Eu2Zn5Sb (Cmcm)

The starting structure is that of Nd2Zn5Sn (Cmcm), with Nd replaced by Eu, and Sn replaced by Sb.

Method
VASP relaxed the atoms and the lattice in PBE+U, with PBE PAW potentials (Zn, Sb, Eu), a 520 eV cutoff, Gaussian smearing of 0.1 eV, U = 6 eV on Eu f and 6×6×3 k-points along the computed cell's own vectors. The spins are collinear and spin–orbit coupling is left out, so no moment has an orbital part. An atom's moment is the part within a sphere round it, so the atoms' moments needn't add up to the cell's. In a test, a search of spin orders like the one below ended with antiparallel spins for three in four known antiferromagnets, and with parallel ones for seven in eight ferromagnets.

Computing times, on virtual CPUs of a shared Intel Xeon server
Method | k-points | Work | Runs | Total CPU time
PBE+U (VASP) | 6×6×3 | 1 cell of 16 atoms, relaxed | 5 | 50 h
A total includes any relaxation, mostly from another method's geometry, and further runs for band edges, spin states, other properties or references, whose cells and meshes can differ.

The PBE+U formation energy is against the pure elements, each relaxed by the same method, and has no fitted corrections. In a test on known compounds, such values lay typically 0.05 eV per atom from measured enthalpies, and over 0.18 in one case of ten. It doesn't show whether the crystal is stable against other compounds.

Structure
The crystal is orthorhombic (Cmcm). Its 16-atom cell in fractional coordinates:
a, b, c = 8.744, 8.744, 9.259 Å; α, β, γ = 90°, 90°, 149.54°
Zn 0.8129 0.1871 0.8882
Zn 0.1871 0.8129 0.1118
Zn 0.8129 0.1871 0.6118
Zn 0.1871 0.8129 0.3882
Zn 0.6603 0.3397 0.9874
Zn 0.3397 0.6603 0.0126
Zn 0.6603 0.3397 0.5126
Zn 0.3397 0.6603 0.4874
Zn 0.3917 0.6083 0.75
Zn 0.6083 0.3917 0.25
Sb 0.5536 0.4464 0.75
Sb 0.4464 0.5536 0.25
Eu 0.2017 0.7983 0.75
Eu 0.7983 0.2017 0.25
Eu 0 0 0
Eu 0 0 0.5

Spin moments in μB, in the same order of atoms:
PBE+U: 0.01 0.01 0.01 0.01 0.00 0.00 0.00 0.00 0.00 0.00 −0.03 −0.03 6.73 6.73 6.74 6.74

Results
Net spin moment of the 16-atom cell: PBE+U gives 28.63 μB
Formation energy: PBE+U gives −0.411 eV/atom
Volume: PBE+U gives 22.43 Å³ per atom

In PBE+U the state given has parallel spins, and no gap or one of under 0.1 eV. Its spins started with sizes of 7 μB on Eu. The crystal was first relaxed from a start with parallel spins, and two other patterns of signs were then tried at that geometry. The first state is the one given. The nearest other had antiparallel spins that don't cancel, with a net moment of 14.35 μB for this cell, and lay 2 meV per atom of Eu above it. So small a difference leaves the true order open. The relaxation kept the symmetry of the atoms and their starting spins. Any distortions of under 0.02 Å were then averaged out.